Computed properties of MoIr2Pt (Cmmm)

MoIr2Pt was modelled from MoRu2Pt (Cmmm; itself made from Ru by substitution) by replacing Ru by Ir.

Quantum ESPRESSO relaxed the cell in PBEsol, with GBRV 1.5 ultrasoft PBEsol pseudopotentials, cutoffs of 50 Ry for the orbitals and 400 Ry for the density, and Gaussian smearing of 0.1 eV. A copy was also relaxed with the machine-learned potential SevenNet-0.

Computing times, on virtual CPUs of a shared server
Method | k-points | One run
PBEsol (Quantum ESPRESSO) | 9×9×14 | 2.1 min on 6 CPUs
r2SCAN (Quantum ESPRESSO) | 9×9×14 | 4.3 min on 8 CPUs
SevenNet-0 | n/a | under 1 s on 1 CPU
One run is the wall time to compute the 4-atom cell from scratch, at fixed geometry with those k-points, plus any analysis of its bands, orbitals and charges, which differs between methods.

The density of states is a broadened average over interpolated bands, and can be 20% or more from the value at the Fermi level itself. The Fermi velocity is from interpolated bands, which at times puts it 10 to 20% too low.

The crystal is orthorhombic (Cmmm). Its primitive cell in JSON:
{"lattice_angstrom": [[-4.7243, 0.0263, 0.0], [1.5205, -4.473, 0.0], [0.0, 0.0, 2.7432]], "species": ["Mo", "Ir", "Ir", "Pt"], "fractional": [[0.0, 0.0, 0.0], [0.0, 0.5, 0.5], [0.5, 0.0, 0.5], [0.5, 0.5, 0.0]]}

Property | PBEsol | SevenNet-0
Formation energy (eV/atom) | −0.134 | −0.218
Volume per atom (Å³) | 14.46 | 15.12
Bulk modulus (GPa) | n/a | 321
Density of states at E_F (states/eV per atom) | 0.83 | n/a
Mean Fermi velocity (10⁵ m/s) | 4.9 | n/a

It has no band gap in PBEsol, and the states at the Fermi level are mainly Ir d, Mo d and Pt d.

At 0 K, SevenNet-0 finds it unstable, with imaginary vibration in a supercell of 64 atoms (down to 66i cm⁻¹).